Relaxed structures: FeIr4ZnGa2

One point defect at a time was put into FeIr4ZnGa2: Ir-on-Ga antisite (site 1 of 2); Fe-on-Ir antisite. The perfect cell has 32 atoms. Its lattice was held, and the atoms relaxed.

A neutral Ir-on-Ga antisite (site 1 of 2) in FeIr4ZnGa2 (P4/mmm), 32-atom cell, spin-polarized, relaxed in r2SCAN:
{"group": "I4/mmm", "cell": {"a": 8.521, "c": 12.011}, "sites": [["Fe", "4d", 0, 0.5, 0.25], ["Fe", "4e", 0, 0, 0.2589], ["Ga", "2a", 0, 0, 0], ["Ga", "4c", 0, 0.5, 0], ["Ga", "8f", 0.25, 0.25, 0.25], ["Ir", "2b", 0, 0, 0.5], ["Ir", "16n", 0, 0.247, 0.1266], ["Ir", "16n", 0, 0.2569, 0.3738], ["Zn", "8h", 0.248, 0.248, 0.5]]}

A neutral Ir-on-Ga antisite (site 1 of 2) in FeIr4ZnGa2 (P4/mmm), 32-atom cell, spin-polarized, relaxed in PBEsol:
{"group": "I4/mmm", "cell": {"a": 8.482, "c": 11.979}, "sites": [["Fe", "4d", 0, 0.5, 0.25], ["Fe", "4e", 0, 0, 0.2609], ["Ga", "2a", 0, 0, 0], ["Ga", "4c", 0, 0.5, 0], ["Ga", "8f", 0.25, 0.25, 0.25], ["Ir", "2b", 0, 0, 0.5], ["Ir", "16n", 0, 0.2466, 0.1269], ["Ir", "16n", 0, 0.2574, 0.3735], ["Zn", "8h", 0.2481, 0.2481, 0.5]]}

A neutral Fe-on-Ir antisite in FeIr4ZnGa2 (P4/mmm), 32-atom cell, spin-polarized, relaxed in r2SCAN:
32
Lattice="4.2603 -4.2603 -6.0055 4.2603 -4.2603 6.0055 -4.2603 -4.2603 -6.0055" pbc="T T T"
Ga 0 -8.514 -9.023
Ir 2.132 -8.516 -7.498
Ir 0 -6.39 -7.525
Fe 4.26 -12.72 -5.957
Fe 4.26 -8.582 -5.957
Fe 0 -8.507 -6.004
Ga 2.133 -6.39 -6.007
Fe 0 -4.274 -6.004
Fe 4.26 -10.651 -4.516
Ir 2.134 -8.537 -4.522
Ir 0 -6.39 -4.514
Ir 4.26 -6.39 -4.519
Ir -2.134 -4.244 -4.522
Ir 2.134 -4.244 -4.522
Ga 4.26 -8.527 -3.017
Zn -2.126 -6.391 -3.009
Zn 2.126 -6.39 -3.009
Ga 0 -4.255 -2.996
Ir 2.129 -8.525 -1.492
Ir 6.392 -8.525 -1.492
Ir 0 -6.39 -1.463
Ir 4.26 -6.39 -1.498
Ir 2.129 -4.256 -1.492
Ir 0 -2.13 -1.478
Ga 2.145 -6.39 -0.009
Ga 6.376 -6.39 -0.009
Ga 2.128 -2.13 -0.001
Ir 4.26 -6.39 1.487
Ir 2.126 -4.276 1.483
Zn 2.132 -6.39 2.997
Zn 6.389 -6.39 2.997
Ga 4.26 -4.265 3.01

A neutral Fe-on-Ir antisite in FeIr4ZnGa2 (P4/mmm), 32-atom cell, spin-polarized, relaxed in PBEsol:
32
Lattice="4.2411 -4.2411 -5.9895 4.2411 -4.2411 5.9895 -4.2411 -4.2411 -5.9895" pbc="T T T"
Ga 0 -8.46 -9.009
Ir 2.121 -8.479 -7.473
Ir 0 -6.362 -7.482
Ga 2.146 -10.603 -5.978
Fe 0 -8.474 -5.991
Ga 2.126 -6.362 -5.996
Fe 0 -4.249 -5.991
Fe 4.241 -12.638 -5.93
Fe 4.241 -8.567 -5.93
Fe 4.241 -10.603 -4.531
Ir 2.115 -8.484 -4.511
Ir 0 -6.362 -4.499
Ir 4.241 -6.362 -4.517
Ir -2.115 -4.239 -4.511
Ir 2.115 -4.239 -4.511
Zn 2.147 -10.603 -3.016
Zn 6.335 -10.603 -3.016
Ga 4.241 -8.504 -3.02
Zn 2.13 -6.362 -2.994
Zn 6.353 -6.362 -2.994
Ga 0 -4.225 -2.984
Ir 2.12 -8.486 -1.483
Ir 6.363 -8.486 -1.483
Ir 0 -6.362 -1.491
Ir 4.241 -6.362 -1.476
Ir 2.12 -4.238 -1.483
Ir 0 -2.121 -1.476
Ga 2.095 -6.362 0.011
Ga 2.115 -2.121 -0.006
Ir 4.241 -6.362 1.476
Ir 2.126 -4.243 1.479
Ga 4.241 -4.257 3.005
